TaIrO4 (Pmn21)

TaIrO4 was derived from TaNbO4 (Pmn21; itself made from NbO2 by substitution) by replacing Nb by Ir.

We optimised the atoms and lattice with plane-wave PBEsol, keeping the symmetry. For comparison we relaxed it with the machine-learned potential SevenNet-0.

Computing times, on virtual CPUs of a shared Intel Xeon (Granite Rapids) server
Method | k-points | One run
PBEsol | 11×3×6 | 2.3 min on 1 CPU
r2SCAN | 11×3×6 | 81 s on 1 CPU
HSEsol | 6×2×4 | 7.8 min on 1 CPU
SevenNet-0 | n/a | under 1 s on 1 CPU
One run is the wall time to compute the 12-atom cell from scratch, at fixed geometry with those k-points, plus any analysis of its bands, orbitals and charges, which differs between methods.

The density of states is a broadened average over interpolated bands, and can be 20% or more from the value at the Fermi level itself.

The crystal is orthorhombic (Pmn21). Its primitive cell in fractional coordinates:
a, b, c = 3.093, 9.292, 4.671 Å; α, β, γ = 90°, 90°, 90°
O 0 0.9818 0.3232
O 0.5 0.0182 0.8232
O 0 0.7777 0.6929
O 0.5 0.7277 0.1925
O 0 0.4746 0.3005
O 0.5 0.5254 0.8005
O 0 0.2723 0.6925
O 0.5 0.2223 0.1929
Ir 0.5 0.8834 0.5012
Ir 0 0.1166 0.0012
Ta 0 0.636 0.9897
Ta 0.5 0.364 0.4897

Property | PBEsol | SevenNet-0
Formation energy (eV/atom) | −1.820 | n/a
Volume per atom (Å³) | 11.19 | 11.69
Bulk modulus (GPa) | n/a | 206
Density of states within 0.4 eV of E_F (states/eV per atom) | 0.35 | n/a

It has no band gap in PBEsol, and the states at the Fermi level are mainly Ir d, Ta d and O p.

At 0 K, SevenNet-0 finds no imaginary vibration in a supercell of 48 atoms.